Trigonal Co2SSe from first principles

The starting structure is that of CuSe (P6_3/mmc), with half of the Se replaced by S and Cu replaced by Co in one ordered arrangement.

Method
VASP relaxed the cell in rev-vdW-DF2, with PBE PAW potentials (S, Co, Se), a 500 eV cutoff, Gaussian smearing of 0.1 eV.

Computing times, on virtual CPUs of a shared server
Method | k-points | One run
rev-vdW-DF2 (VASP) | 11×11×2 | 4.2 min on 8 CPUs
One run is the wall time to compute the 12-atom cell from scratch, at fixed geometry with those k-points, plus any analysis of its bands, orbitals and charges, which differs between methods.

A machine-learned potential finds that this structure, once disturbed, distorts and gains at least 65 meV per atom. The density of states is a broadened average over interpolated bands, and can be 20% or more from the value at the Fermi level itself. The properties listed below are for a state with no moment on Co. The formation energy's elemental references include the S8 molecule.

Structure
The crystal is trigonal, P3m1 (No. 156), with a = 3.522 Å, c = 18.437 Å. Its sites are S 1a (0, 0, 0.7528), 1c (2/3, 1/3, 0.2321), 1b (1/3, 2/3, 0.0779); Co 1a (0, 0, 0.2683), 1c (2/3, 1/3, 0.7866), 1a (0, 0, 0.6368), 1c (2/3, 1/3, 0.1145), 1c (2/3, 1/3, 0.3512), 1a (0, 0, 0.8714); Se 1b (1/3, 2/3, 0.5809), 1b (1/3, 2/3, 0.4047), 1b (1/3, 2/3, 0.9229).

Properties
Method | Formation energy (eV/atom) | Volume per atom (Å³) | Density of states within 0.4 eV of E_F (states/eV per atom)
rev-vdW-DF2 | −0.249 | 16.50 | 0.96

It has no band gap in rev-vdW-DF2, and the states at the Fermi level are mainly Co d.